Relaxed structures from a DFT study of Hf on Ta's site in Ta3N5 (Cmcm)

They can include metastable forms and reference structures, such as a clean host or a free molecule. Learned potentials proposed many of the starting structures, and made any amorphous part.

A periodic cell (HfN50Ta29, charge -1), relaxed in r2SCAN:
80
Lattice="0 -10.2616 0 0 0 10.2984 -9.6807 -5.1308 0" pbc="T T T"
Ta -7.746 -11.635 0.624
Ta -3.866 -11.626 0.615
Ta -9.679 -6.506 0.604
Ta -5.81 -6.495 0.616
Ta -1.931 -6.507 0.63
N -5.797 -12.236 0.742
N -3.888 -7.103 0.737
N -0.001 -7.067 0.707
N -7.745 -7.107 0.753
N -1.937 -1.971 0.755
N -9.68 -14.936 1.175
N -7.74 -9.779 1.226
N -3.869 -9.774 1.226
N -5.815 -4.643 1.226
N -1.948 -4.646 1.224
N -7.697 -12.623 2.575
Ta -7.759 -8.244 2.571
Ta -3.889 -8.227 2.571
Hf -0.008 -8.232 2.572
N -5.818 -7.542 2.572
N -1.996 -7.489 2.571
Ta -5.812 -3.095 2.572
Ta -1.945 -3.112 2.57
N -3.872 -2.415 2.572
N -0.005 -2.449 2.572
N -7.731 -9.779 3.922
N -3.865 -9.774 3.92
N -5.81 -4.643 3.921
N -1.945 -4.646 3.921
N -9.675 -14.938 3.973
N -5.797 -12.235 4.401
N -7.746 -7.105 4.386
N -3.888 -7.106 4.403
N -0.004 -7.067 4.435
N -1.938 -1.974 4.387
Ta -7.748 -11.637 4.52
Ta -3.868 -11.626 4.533
Ta -5.813 -6.495 4.53
Ta -1.935 -6.502 4.524
Ta 0 -1.379 4.546
Ta -9.679 -14.039 5.762
Ta -7.738 -8.903 5.764
Ta -3.87 -8.889 5.764
Ta -5.805 -3.76 5.764
Ta -1.937 -3.771 5.765
N -7.736 -13.427 5.913
N -9.675 -8.312 5.912
N -5.806 -8.293 5.915
N -1.934 -8.297 5.917
N -3.865 -3.161 5.913
N -7.731 -10.743 6.378
N -3.87 -10.743 6.373
N -5.81 -5.613 6.373
N -1.951 -5.613 6.377
N -0.001 -0.497 6.393
N -5.796 -12.961 7.721
N -9.672 -12.938 7.725
Ta -7.73 -12.28 7.721
Ta -3.854 -12.282 7.724
N -7.734 -7.835 7.723
N -3.868 -7.83 7.723
Ta -9.665 -7.166 7.723
Ta -5.795 -7.152 7.723
Ta -1.918 -7.149 7.726
N -1.931 -2.705 7.72
N -9.677 -5.629 9.049
N -7.721 -10.745 9.066
N -3.867 -10.743 9.068
N -5.805 -5.613 9.069
N -1.948 -5.613 9.064
N -7.737 -13.431 9.532
N -9.678 -8.316 9.532
N -5.807 -8.295 9.533
N -1.935 -8.297 9.533
N -3.866 -3.162 9.533
Ta -7.743 -8.9 9.677
Ta -3.875 -8.888 9.677
Ta 0.001 -8.908 9.676
Ta -5.809 -3.759 9.678
Ta -1.94 -3.774 9.676

A periodic cell (HfN50Ta29, charge +1), relaxed in r2SCAN:
80
Lattice="0 -10.2616 0 0 0 10.2984 -9.6807 -5.1308 0" pbc="T T T"
Ta -7.707 -11.652 0.623
Ta -3.847 -11.628 0.632
N -0.002 -7.229 0.647
Ta -9.674 -6.529 0.636
Ta -5.824 -6.496 0.625
Ta -1.967 -6.519 0.625
N -5.792 -12.23 0.734
N -3.889 -7.103 0.732
N -7.739 -7.132 0.773
N -1.939 -2.004 0.768
N -7.762 -9.806 1.215
N -3.866 -9.769 1.228
N -1.916 -4.673 1.214
N -5.817 -4.638 1.226
N -0.01 -10.114 1.848
N -7.699 -12.579 2.572
Ta -7.758 -8.28 2.574
Ta -3.89 -8.222 2.573
Hf -0.006 -8.152 2.572
N -5.798 -7.551 2.574
N -1.987 -7.437 2.573
Ta -5.804 -3.091 2.574
Ta -1.933 -3.147 2.573
N -0.001 -2.609 2.572
N -3.884 -2.415 2.572
N -0.001 -10.129 3.276
N -7.752 -9.805 3.931
N -3.858 -9.769 3.92
N -1.924 -4.672 3.931
N -5.816 -4.638 3.923
N -5.794 -12.231 4.41
N -7.739 -7.133 4.372
N -3.889 -7.105 4.413
N -1.941 -2.004 4.374
Ta -7.71 -11.649 4.527
Ta -3.849 -11.627 4.519
N -0.002 -7.233 4.5
Ta -9.676 -6.519 4.503
Ta -5.827 -6.496 4.522
Ta -1.968 -6.516 4.524
Ta -7.756 -8.888 5.759
Ta -3.906 -8.892 5.755
Ta -5.775 -3.762 5.758
Ta -1.93 -3.754 5.759
N -5.83 -8.29 5.925
N -9.678 -8.25 5.925
N -3.848 -3.157 5.92
N -7.709 -13.436 5.955
Ta -0.001 -8.715 5.966
N -1.966 -8.303 5.959
N 0 -0.401 6.233
N -7.721 -10.735 6.373
N -3.865 -10.736 6.365
N -5.811 -5.606 6.367
N -1.965 -5.603 6.372
N -9.678 -12.891 7.726
N -5.751 -12.914 7.724
Ta -7.592 -12.212 7.726
Ta -3.813 -12.242 7.725
N -7.78 -7.779 7.721
N -3.922 -7.79 7.725
Ta -9.667 -7.066 7.719
Ta -5.843 -7.117 7.723
Ta -2.073 -7.081 7.725
N -1.896 -2.649 7.721
N -7.704 -10.732 9.069
N -3.855 -10.736 9.079
N -5.809 -5.607 9.078
N -1.978 -5.601 9.069
N 0 -0.4 9.21
N -7.711 -13.435 9.496
Ta -0.004 -8.718 9.483
N -9.679 -8.252 9.516
N -5.832 -8.291 9.524
N -1.966 -8.303 9.493
N -3.85 -3.158 9.528
Ta -7.757 -8.888 9.691
Ta -3.909 -8.891 9.688
Ta -5.777 -3.763 9.687
Ta -1.933 -3.754 9.688

A periodic cell (HfN50Ta29, charge +3), relaxed in r2SCAN:
80
Lattice="0 -10.2616 0 0 0 10.2984 -9.6807 -5.1308 0" pbc="T T T"
Ta -7.701 -11.65 0.615
Ta -3.864 -11.615 0.635
N -0.002 -7.228 0.631
Ta -9.676 -6.741 0.557
Ta -5.805 -6.486 0.626
Ta -1.971 -6.517 0.62
N -5.794 -12.227 0.733
N -3.884 -7.104 0.732
N -7.732 -7.09 0.798
N -1.946 -1.965 0.791
N -7.749 -9.794 1.202
N -3.868 -9.763 1.229
N -1.935 -4.662 1.202
N -5.814 -4.632 1.226
N -0.007 -10.117 1.933
N -7.7 -12.573 2.573
Ta -7.733 -8.287 2.571
Ta -3.895 -8.221 2.574
Hf -0.002 -8.072 2.574
N -5.792 -7.554 2.573
N -1.982 -7.421 2.574
Ta -1.963 -3.158 2.57
Ta -5.8 -3.093 2.574
N -0.003 -2.596 2.571
N -3.889 -2.426 2.572
N -0.004 -10.124 3.199
N -7.739 -9.794 3.946
N -3.858 -9.763 3.919
N -1.931 -4.662 3.946
N -5.813 -4.632 3.923
N -7.734 -7.091 4.346
N -5.795 -12.228 4.412
N -3.886 -7.104 4.412
N -1.946 -1.966 4.353
Ta -7.704 -11.649 4.534
Ta -3.865 -11.615 4.516
N -0.003 -7.228 4.517
Ta -5.809 -6.486 4.523
Ta -1.974 -6.516 4.527
Ta -9.678 -6.735 4.587
Ta -7.721 -8.913 5.776
Ta -3.906 -8.89 5.756
Ta -5.775 -3.76 5.758
Ta -1.966 -3.778 5.777
N -9.677 -8.26 5.9
N -5.833 -8.282 5.921
N -3.846 -3.153 5.918
N -7.708 -13.43 5.951
Ta -0.003 -8.707 5.987
N -1.968 -8.299 5.951
N -9.679 -5.536 6.197
N -7.709 -10.735 6.386
N -3.875 -10.734 6.362
N -5.803 -5.603 6.366
N -1.99 -5.602 6.385
N -5.739 -12.913 7.723
Ta -7.577 -12.233 7.725
Ta -3.805 -12.225 7.724
N -7.803 -7.763 7.723
N -3.933 -7.792 7.724
N 0 -7.752 7.724
Ta -5.852 -7.101 7.723
Ta -2.087 -7.096 7.722
Ta -9.667 -6.989 7.723
N -1.871 -2.634 7.723
N -7.695 -10.735 9.059
N -3.865 -10.734 9.082
N -5.8 -5.604 9.079
N -1.983 -5.603 9.06
N -9.678 -5.536 9.245
N -7.71 -13.431 9.497
Ta -0.006 -8.708 9.458
N -9.678 -8.263 9.542
N -5.834 -8.282 9.528
N -1.969 -8.301 9.497
N -3.848 -3.155 9.528
Ta -7.721 -8.913 9.668
Ta -3.909 -8.89 9.688
Ta -5.777 -3.762 9.687
Ta -1.969 -3.778 9.665

A periodic cell (HfN50Ta29, atomic moments summing to 0.7 μB), relaxed in r2SCAN:
80
Lattice="0 -10.2616 0 0 0 10.2984 -9.6807 -5.1308 0" pbc="T T T"
Ta -7.717 -11.645 0.623
Ta -3.849 -11.627 0.631
Ta -9.678 -6.489 0.62
Ta -5.825 -6.497 0.624
Ta -1.958 -6.516 0.626
N -5.794 -12.227 0.733
N -0.001 -7.206 0.659
N -3.887 -7.101 0.732
N -7.741 -7.122 0.762
N -1.938 -1.994 0.763
N -7.754 -9.797 1.214
N -3.871 -9.768 1.229
N -1.929 -4.668 1.22
N -5.815 -4.636 1.225
N -9.667 -15.224 1.856
N -7.692 -12.577 2.57
Ta -7.774 -8.262 2.566
Ta -3.892 -8.215 2.574
Hf -0.006 -8.148 2.57
N -5.802 -7.541 2.571
N -1.993 -7.442 2.572
Ta -5.804 -3.084 2.571
Ta -1.922 -3.132 2.582
N -0.005 -2.586 2.577
N -3.881 -2.406 2.572
N -0.008 -10.1 3.316
N -7.745 -9.797 3.925
N -3.865 -9.767 3.919
N -1.926 -4.666 3.931
N -5.815 -4.636 3.919
N -5.795 -12.231 4.409
N -7.741 -7.123 4.378
N -3.889 -7.1 4.409
N -1.944 -1.998 4.387
Ta -7.72 -11.644 4.523
Ta -3.854 -11.625 4.52
N 0 -7.202 4.484
Ta -9.679 -6.498 4.537
Ta -5.827 -6.496 4.521
Ta -1.96 -6.515 4.523
Ta -7.755 -8.885 5.75
Ta -3.898 -8.889 5.758
Ta -5.78 -3.761 5.755
Ta -1.929 -3.755 5.767
N -7.715 -13.436 5.94
Ta -0.001 -8.76 5.93
N -9.678 -8.284 5.92
N -5.823 -8.288 5.92
N -1.96 -8.3 5.938
N -3.857 -3.157 5.919
N -0.007 -0.416 6.301
N -7.722 -10.737 6.371
N -3.866 -10.735 6.368
N -5.805 -5.606 6.367
N -1.969 -5.608 6.375
N -5.765 -12.92 7.723
Ta -3.821 -12.252 7.725
Ta -7.617 -12.227 7.719
N -7.758 -7.794 7.724
N -3.908 -7.798 7.723
N 0.001 -7.809 7.719
Ta -9.665 -7.104 7.728
Ta -5.833 -7.123 7.723
Ta -2.043 -7.095 7.725
N -1.915 -2.673 7.721
N -7.716 -10.736 9.062
N -3.857 -10.736 9.078
N -5.805 -5.605 9.074
N -1.968 -5.605 9.067
N -9.664 -5.546 9.142
N -7.717 -13.431 9.506
Ta -0.004 -8.759 9.501
N -5.824 -8.289 9.529
N -1.961 -8.304 9.508
N -3.857 -3.157 9.529
N 0 -3.153 9.527
Ta -7.761 -8.888 9.678
Ta -3.904 -8.889 9.69
Ta -5.785 -3.759 9.686
Ta -1.931 -3.753 9.696

A periodic cell (HfN50Ta29, charge +2, atomic moments summing to 0.7 μB), relaxed in r2SCAN:
80
Lattice="0 -10.2616 0 0 0 10.2984 -9.6807 -5.1308 0" pbc="T T T"
Ta -7.707 -11.651 0.62
Ta -3.858 -11.621 0.632
N -0.002 -7.229 0.641
Ta -9.675 -6.631 0.598
Ta -5.813 -6.493 0.626
Ta -1.966 -6.52 0.625
N -5.793 -12.228 0.733
N -3.886 -7.104 0.733
N -7.737 -7.117 0.782
N -1.941 -1.988 0.776
N -7.763 -9.801 1.211
N -3.868 -9.766 1.23
N -1.919 -4.669 1.21
N -5.815 -4.636 1.225
N -0.008 -10.117 1.881
N -7.699 -12.579 2.572
Ta -7.747 -8.285 2.574
Ta -3.892 -8.22 2.575
Hf -0.003 -8.124 2.572
N -5.799 -7.551 2.575
N -1.985 -7.43 2.574
Ta -1.945 -3.154 2.572
Ta -5.803 -3.091 2.573
N -0.001 -2.596 2.57
N -3.882 -2.419 2.572
N 0.001 -10.133 3.239
N -7.753 -9.802 3.937
N -3.859 -9.766 3.92
N -1.919 -4.668 3.937
N -5.815 -4.634 3.922
N -5.795 -12.23 4.41
N -7.739 -7.116 4.364
N -3.889 -7.103 4.413
N -1.94 -1.986 4.367
Ta -7.71 -11.651 4.529
Ta -3.858 -11.622 4.519
N -0.003 -7.232 4.507
Ta -9.677 -6.614 4.542
Ta -5.817 -6.49 4.524
Ta -1.969 -6.518 4.523
Ta -7.743 -8.896 5.765
Ta -3.907 -8.891 5.757
Ta -5.774 -3.762 5.759
Ta -1.944 -3.763 5.765
N -5.833 -8.286 5.924
N -9.679 -8.244 5.904
N -3.846 -3.156 5.92
N -7.709 -13.434 5.954
Ta -0.002 -8.71 5.977
N -1.966 -8.302 5.956
N -9.68 -5.531 6.221
N -7.716 -10.733 6.376
N -3.867 -10.735 6.364
N -5.809 -5.606 6.368
N -1.981 -5.601 6.376
N -9.679 -12.88 7.725
N -5.745 -12.913 7.722
Ta -7.583 -12.218 7.725
Ta -3.811 -12.237 7.723
N -7.791 -7.773 7.722
N -3.928 -7.791 7.725
Ta -5.847 -7.113 7.723
Ta -2.082 -7.085 7.724
Ta -9.668 -7.035 7.721
N -1.883 -2.643 7.723
N -7.697 -10.732 9.066
N -3.857 -10.736 9.08
N -5.808 -5.605 9.079
N -1.983 -5.601 9.067
N -9.68 -5.531 9.224
N -7.712 -13.433 9.495
Ta -0.006 -8.712 9.471
N -5.833 -8.288 9.525
N -1.967 -8.303 9.494
N -9.678 -8.248 9.537
N -3.848 -3.157 9.527
Ta -7.741 -8.899 9.682
Ta -3.91 -8.893 9.687
Ta -5.776 -3.762 9.685
Ta -1.949 -3.765 9.679

A periodic cell (HfN50Ta29, charge -1), relaxed in r2SCAN:
80
Lattice="0 -10.2616 0 0 0 10.2984 -9.6807 -5.1308 0" pbc="T T T"
Ta -7.748 -11.635 0.619
Ta -3.868 -11.633 0.621
Ta -9.678 -6.502 0.607
Ta -5.807 -6.501 0.622
Ta -1.926 -6.505 0.62
N -0.001 -7.098 0.749
N -5.809 -12.231 0.757
N -7.746 -7.097 0.757
N -3.874 -7.1 0.757
N -1.938 -1.967 0.757
N -7.751 -9.785 1.226
N -3.887 -9.78 1.228
N -0.003 -9.781 1.204
N -1.936 -4.654 1.227
N -5.801 -4.649 1.229
N -7.747 -12.699 2.572
Ta -0.015 -8.267 2.591
Ta -7.764 -8.25 2.571
Ta -3.891 -8.241 2.57
N -5.818 -7.56 2.567
N -1.945 -7.573 2.571
Ta -5.817 -3.11 2.571
Ta -1.944 -3.119 2.571
N -0.006 -2.465 2.552
N -3.874 -2.429 2.567
N -9.679 -14.94 3.867
N -7.729 -9.785 3.922
N -3.871 -9.775 3.923
N -1.947 -4.655 3.92
N -5.801 -4.643 3.925
N -5.797 -12.224 4.372
N -7.747 -7.103 4.375
N -3.889 -7.093 4.371
N -0.003 -7.084 4.37
N -1.939 -1.976 4.377
Ta -7.737 -11.643 4.537
Ta -3.862 -11.626 4.533
Ta -5.819 -6.494 4.533
Ta -1.945 -6.511 4.54
Ta 0 -1.353 4.53
Hf -9.677 -13.988 5.793
Ta -7.743 -8.902 5.756
Ta -3.88 -8.885 5.764
Ta -5.794 -3.753 5.768
Ta -1.93 -3.769 5.755
N -7.684 -13.374 5.922
N -9.675 -8.354 5.909
N -5.807 -8.277 5.911
N -1.987 -8.245 5.929
N -3.862 -3.147 5.912
N -7.722 -10.739 6.38
N -3.869 -10.74 6.375
N -5.813 -5.608 6.375
N -1.957 -5.608 6.379
N -0.001 -0.561 6.352
N -5.78 -12.964 7.742
Ta -7.718 -12.278 7.724
Ta -3.849 -12.278 7.726
N -7.737 -7.841 7.726
N -3.886 -7.829 7.744
Ta -9.667 -7.157 7.694
Ta -5.803 -7.147 7.726
Ta -1.936 -7.148 7.726
N -1.928 -2.71 7.725
N -9.673 -12.904 7.761
N -7.728 -10.743 9.076
N -3.867 -10.743 9.072
N -9.675 -5.619 9.062
N -5.805 -5.612 9.073
N -1.944 -5.613 9.076
N -7.734 -13.43 9.54
N -9.678 -8.303 9.55
N -5.812 -8.29 9.547
N -1.939 -8.301 9.54
N -3.862 -3.158 9.547
Ta -7.753 -8.893 9.679
Ta -3.881 -8.891 9.68
Ta -0.001 -8.895 9.668
Ta -5.804 -3.76 9.679
Ta -1.932 -3.764 9.679

A periodic cell (HfN50Ta29, charge +1), relaxed in r2SCAN:
80
Lattice="0 -10.2616 0 0 0 10.2984 -9.6807 -5.1308 0" pbc="T T T"
Ta -7.666 -11.602 0.593
Ta -3.853 -11.612 0.602
Ta -9.676 -6.497 0.6
Ta -5.82 -6.482 0.604
Ta -2.008 -6.471 0.601
N -5.785 -12.21 0.742
N -3.895 -7.08 0.738
N -7.757 -7.08 0.761
N 0 -7.039 0.761
N -1.923 -1.949 0.763
N -7.711 -9.77 1.194
N -3.884 -9.769 1.213
N -5.798 -4.638 1.212
N -1.977 -4.638 1.195
N -0.001 -9.761 1.328
Ta -0.006 -8.116 2.388
N -7.73 -12.692 2.543
Ta -7.683 -8.293 2.533
N -5.792 -7.57 2.532
N -1.955 -7.55 2.537
Ta -2.014 -3.16 2.532
N 0 -2.528 2.515
N -3.892 -2.44 2.539
Ta -3.882 -8.258 2.553
Ta -5.818 -3.13 2.557
N -7.726 -9.824 3.911
N -3.853 -9.783 3.914
N -5.827 -4.652 3.918
N -1.938 -4.691 3.912
N -7.688 -7.196 4.346
N -0.002 -7.215 4.348
N -5.802 -12.238 4.364
N -3.88 -7.11 4.36
Ta -9.677 -6.948 4.432
N -1.991 -2.062 4.351
Ta -7.725 -11.668 4.528
Ta -3.872 -11.638 4.517
Ta -5.804 -6.508 4.525
Ta -1.953 -6.536 4.528
N -9.673 -15.363 4.74
Ta -7.685 -8.936 5.767
Ta -3.867 -8.891 5.752
Ta -5.812 -3.758 5.758
Ta -1.993 -3.805 5.764
Hf -0.001 -8.646 5.937
N -9.677 -8.385 5.904
N -5.787 -8.293 5.918
N -3.887 -3.166 5.921
N -7.67 -13.348 5.975
N -2.009 -8.214 5.978
N -9.672 -5.64 6.169
N -7.708 -10.752 6.374
N -3.857 -10.747 6.353
N -5.823 -5.615 6.354
N -1.986 -5.621 6.375
Ta -9.67 -7.026 7.632
Ta -3.838 -12.248 7.712
N -7.752 -7.81 7.698
Ta -5.819 -7.119 7.717
N -1.921 -2.673 7.699
N -5.766 -12.947 7.762
Ta -7.661 -12.25 7.762
N -3.908 -7.817 7.764
Ta -2 -7.116 7.766
N -9.679 -12.843 7.864
N -7.717 -10.709 9.068
N -3.864 -10.723 9.061
N -9.68 -5.552 9.062
N -5.811 -5.592 9.059
N -1.954 -5.576 9.069
N -5.835 -8.267 9.541
N -9.68 -8.204 9.495
N -3.845 -3.137 9.54
N -7.726 -13.409 9.567
Ta -7.764 -8.845 9.635
Ta -0.006 -8.833 9.649
N -1.952 -8.281 9.568
Ta -1.926 -3.714 9.636
Ta -3.906 -8.875 9.659
Ta -5.782 -3.747 9.66

A periodic cell (HfN100Ta59, charge -1), relaxed in r2SCAN:
160
Lattice="5.8084 -5.1308 10.2984 5.8084 -5.1308 -10.2984 13.553 5.1308 0" pbc="T T T"
Ta 15.492 -1.364 -9.678
N 13.557 -1.969 -9.539
N 5.807 -4.674 -9.125
Ta 9.681 -3.094 -7.724
Ta 13.552 -3.106 -7.724
N 11.625 -2.413 -7.724
N 15.491 -2.426 -7.724
N 9.672 -4.643 -6.376
N 13.551 -4.645 -6.377
N 15.5 0.486 -6.375
N 5.81 -4.675 -6.32
N 9.694 -1.974 -5.892
N 13.557 -1.969 -5.908
N 17.422 -1.978 -5.907
N 21.3 -1.977 -5.907
Ta 9.679 -6.494 -5.767
Ta 7.739 -1.373 -5.775
Ta 11.618 -1.368 -5.762
Ta 15.491 -1.363 -5.767
Ta 19.361 -1.376 -5.751
Ta 5.808 -3.773 -4.53
Ta 9.681 -3.759 -4.531
Ta 13.555 -3.761 -4.533
Ta 17.424 -3.766 -4.531
Ta 15.489 1.371 -4.531
N 3.869 -3.162 -4.38
N 7.748 -3.161 -4.379
N 11.622 -3.161 -4.383
N 15.49 -3.162 -4.387
N 19.361 -3.178 -4.378
N 13.548 1.966 -4.39
N 9.682 -5.612 -3.927
N 13.555 -5.611 -3.927
N 7.76 -0.476 -3.913
N 11.621 -0.482 -3.92
N 15.489 -0.484 -3.923
N 19.36 -0.493 -3.895
N 11.616 -7.818 -2.585
Ta 9.684 -7.147 -2.571
Ta 13.557 -7.146 -2.572
N 5.808 -2.687 -2.561
N 9.683 -2.697 -2.573
N 13.554 -2.7 -2.575
N 17.42 -2.707 -2.573
N 21.297 -2.704 -2.574
Ta 3.876 -2.016 -2.575
Ta 7.748 -2.015 -2.575
Ta 11.621 -2.021 -2.572
Ta 15.492 -2.02 -2.574
Ta 19.363 -2.026 -2.571
N 11.612 2.424 -2.574
N 15.488 2.427 -2.572
Ta 13.554 3.104 -2.577
N 9.664 -5.607 -1.235
N 13.57 -5.607 -1.234
N 17.431 -5.613 -1.228
N 21.299 -5.615 -1.224
N 3.875 -0.481 -1.22
N 7.748 -0.479 -1.221
N 11.616 -0.486 -1.224
N 15.494 -0.485 -1.226
N 19.357 -0.482 -1.221
N 9.677 -8.292 -0.767
N 13.556 -8.292 -0.769
N 3.871 -3.161 -0.759
N 7.743 -3.158 -0.757
N 11.616 -3.163 -0.759
N 15.488 -3.16 -0.76
N 19.356 -3.164 -0.758
N 9.681 1.969 -0.761
N 13.552 1.953 -0.77
Ta 11.616 -8.904 -0.619
Ta 5.806 -3.761 -0.618
Ta 9.676 -3.764 -0.62
Ta 13.554 -3.765 -0.619
Ta 17.423 -3.763 -0.617
Ta 21.296 -3.76 -0.618
Ta 7.746 1.37 -0.616
Ta 11.615 1.365 -0.617
Ta 15.491 1.367 -0.619
Ta 9.685 -6.504 0.63
Ta 13.549 -6.503 0.627
Ta 17.428 -6.499 0.615
Ta 3.872 -1.363 0.621
Ta 7.745 -1.366 0.619
Ta 11.616 -1.37 0.619
Ta 15.487 -1.369 0.618
Ta 19.359 -1.366 0.619
Ta 13.554 3.756 0.604
N 11.617 -7.07 0.711
N 15.503 -7.105 0.744
N 21.283 -1.975 0.743
N 5.808 -1.966 0.762
N 9.68 -1.964 0.762
N 13.552 -1.965 0.762
N 17.42 -1.972 0.76
N 11.614 3.153 0.759
N 15.492 3.154 0.759
N 5.805 -4.644 1.228
N 9.674 -4.641 1.223
N 13.554 -4.642 1.223
N 17.423 -4.647 1.227
N 21.307 -4.645 1.227
N 3.862 0.487 1.227
N 7.742 0.486 1.229
N 11.612 0.48 1.227
N 15.488 0.481 1.226
Hf 11.615 -8.235 2.575
N 9.629 -7.49 2.574
N 13.605 -7.492 2.575
Ta 5.801 -3.109 2.575
Ta 9.675 -3.112 2.574
Ta 13.55 -3.113 2.575
Ta 17.421 -3.11 2.575
Ta 21.293 -3.095 2.575
N 3.871 -2.427 2.575
N 7.743 -2.427 2.575
N 11.616 -2.431 2.575
N 15.488 -2.428 2.575
N 19.354 -2.415 2.575
Ta 11.617 2.018 2.575
Ta 15.482 2.019 2.575
N 13.553 2.688 2.575
N 5.807 -4.644 3.922
N 9.675 -4.641 3.927
N 13.556 -4.642 3.928
N 17.424 -4.647 3.924
N 11.614 0.48 3.923
N 15.49 0.481 3.924
N 11.616 -7.07 4.439
N 5.808 -1.966 4.388
N 9.679 -1.964 4.388
N 13.551 -1.965 4.388
N 17.42 -1.971 4.39
N 21.284 -1.975 4.407
Ta 9.684 -6.502 4.524
Ta 7.744 -1.366 4.532
Ta 11.615 -1.37 4.532
Ta 15.486 -1.368 4.533
Ta 19.358 -1.366 4.533
Ta 5.807 -3.761 5.768
Ta 9.677 -3.765 5.77
Ta 13.555 -3.766 5.769
Ta 17.424 -3.763 5.767
Ta 15.492 1.367 5.768
N 3.872 -3.161 5.91
N 7.743 -3.158 5.908
N 11.617 -3.163 5.91
N 15.489 -3.16 5.911
N 9.663 -5.607 6.385
N 11.615 -0.486 6.375
N 15.493 -0.485 6.377
N 19.356 -0.482 6.372
N 9.683 -2.697 7.724
N 13.554 -2.699 7.727
Ta 11.621 -2.021 7.723
Ta 15.492 -2.02 7.726
N 19.362 -0.493 9.046
N 11.622 -3.161 9.534
Ta 9.68 -3.759 9.681

A periodic cell (HfN100Ta59, charge +1), relaxed in r2SCAN:
160
Lattice="5.8084 -5.1308 10.2984 5.8084 -5.1308 -10.2984 13.553 5.1308 0" pbc="T T T"
Ta 15.5 -1.364 -9.661
N 13.559 -1.97 -9.535
N 5.804 -4.983 -8.44
Ta 9.692 -3.083 -7.719
Ta 13.557 -3.106 -7.718
N 11.619 -2.404 -7.718
N 15.473 -2.414 -7.718
N 5.807 -4.99 -7.014
N 9.677 -4.633 -6.376
N 13.555 -4.646 -6.375
N 15.498 0.504 -6.366
N 9.697 -1.964 -5.88
N 13.559 -1.97 -5.902
N 17.411 -1.999 -5.919
N 21.317 -1.997 -5.921
Ta 9.676 -6.492 -5.785
N 5.806 -2.092 -5.79
Ta 7.77 -1.383 -5.759
Ta 11.637 -1.359 -5.757
Ta 15.5 -1.362 -5.775
Ta 19.362 -1.399 -5.8
Ta 9.71 -3.752 -4.534
Ta 13.568 -3.753 -4.535
Ta 17.426 -3.762 -4.541
Ta 15.471 1.37 -4.518
N 7.78 -3.168 -4.353
N 11.635 -3.156 -4.377
N 15.495 -3.154 -4.383
N 19.363 -3.148 -4.405
Ta 5.812 -3.598 -4.301
N 3.838 -3.167 -4.341
N 13.548 2.004 -4.333
N 19.356 -0.418 -4.083
N 9.687 -5.605 -3.935
N 13.59 -5.607 -3.932
N 7.782 -0.481 -3.906
N 11.637 -0.477 -3.915
N 15.47 -0.478 -3.921
N 11.623 -7.795 -2.572
Ta 9.608 -7.108 -2.598
Ta 13.64 -7.115 -2.591
N 5.814 -2.664 -2.566
N 9.71 -2.682 -2.558
N 13.566 -2.705 -2.566
N 17.429 -2.677 -2.587
N 21.269 -2.655 -2.597
Ta 11.651 -2.008 -2.56
Ta 15.492 -2.007 -2.573
Ta 19.339 -1.968 -2.593
N 11.622 2.454 -2.551
Ta 3.803 -1.98 -2.539
Ta 7.829 -1.987 -2.545
N 15.462 2.477 -2.54
Ta 13.533 3.163 -2.546
N 19.35 -0.451 -1.257
N 9.648 -5.605 -1.232
N 13.593 -5.612 -1.232
N 17.447 -5.608 -1.224
N 21.279 -5.61 -1.216
N 3.88 -0.475 -1.202
N 7.783 -0.477 -1.206
N 11.641 -0.487 -1.216
N 15.486 -0.481 -1.22
Ta 11.62 -8.729 -0.839
N 9.646 -8.298 -0.796
N 13.589 -8.299 -0.784
N 3.88 -3.158 -0.762
N 7.749 -3.16 -0.759
N 11.627 -3.174 -0.758
N 15.5 -3.165 -0.763
N 19.356 -3.126 -0.805
N 9.686 1.976 -0.755
N 13.554 1.981 -0.734
Ta 9.692 -3.767 -0.606
Ta 13.562 -3.77 -0.615
Ta 17.428 -3.759 -0.622
Ta 21.279 -3.761 -0.619
Ta 5.813 -3.747 -0.572
Ta 7.759 1.378 -0.603
Ta 11.615 1.368 -0.599
Ta 15.492 1.368 -0.594
Ta 9.658 -6.514 0.619
Ta 13.578 -6.514 0.623
Ta 17.445 -6.49 0.619
Ta 3.869 -1.362 0.649
Ta 7.758 -1.366 0.637
Ta 11.623 -1.382 0.622
Ta 15.493 -1.381 0.616
Ta 19.353 -1.371 0.599
N 11.615 -7.22 0.651
N 15.506 -7.094 0.742
N 21.283 -1.964 0.734
Ta 13.554 3.725 0.658
N 5.818 -1.968 0.769
N 9.689 -1.985 0.77
N 13.562 -1.984 0.769
N 17.433 -1.974 0.758
N 11.603 3.13 0.779
N 15.509 3.132 0.781
N 9.713 -4.666 1.23
N 13.531 -4.665 1.228
N 5.81 -4.649 1.227
N 17.448 -4.638 1.225
N 21.305 -4.628 1.228
N 3.867 0.497 1.238
N 7.747 0.485 1.237
N 11.582 0.46 1.229
N 15.527 0.461 1.229
Hf 11.615 -8.152 2.578
N 9.625 -7.439 2.58
N 13.605 -7.445 2.58
Ta 5.813 -3.106 2.582
Ta 9.693 -3.126 2.58
Ta 13.556 -3.127 2.58
Ta 17.43 -3.11 2.58
Ta 21.287 -3.085 2.579
N 3.897 -2.416 2.581
N 7.756 -2.435 2.58
N 11.625 -2.449 2.58
N 15.501 -2.448 2.58
N 19.367 -2.39 2.58
Ta 11.609 1.986 2.58
Ta 15.494 1.987 2.58
N 13.555 2.514 2.578
N 9.709 -4.666 3.931
N 13.533 -4.665 3.933
N 5.809 -4.648 3.934
N 17.449 -4.638 3.935
N 11.584 0.46 3.931
N 15.528 0.461 3.931
N 5.818 -1.968 4.392
N 9.688 -1.984 4.39
N 13.561 -1.983 4.39
N 17.433 -1.975 4.401
N 21.282 -1.965 4.426
Ta 9.656 -6.515 4.542
Ta 7.758 -1.366 4.524
Ta 11.623 -1.382 4.539
Ta 15.493 -1.381 4.544
Ta 19.352 -1.367 4.563
Ta 5.813 -3.745 5.736
Ta 9.692 -3.768 5.766
Ta 13.563 -3.77 5.775
Ta 17.429 -3.758 5.782
Ta 15.493 1.369 5.752
N 3.879 -3.156 5.923
N 7.75 -3.159 5.92
N 11.627 -3.173 5.917
N 15.5 -3.165 5.923
N 9.649 -5.606 6.393
N 11.641 -0.486 6.377
N 15.485 -0.481 6.381
N 19.35 -0.451 6.417
N 9.712 -2.683 7.719
N 13.566 -2.706 7.727
Ta 11.652 -2.008 7.721
Ta 15.493 -2.006 7.733
N 19.354 -0.418 9.243
N 11.635 -3.156 9.538
Ta 9.709 -3.752 9.695
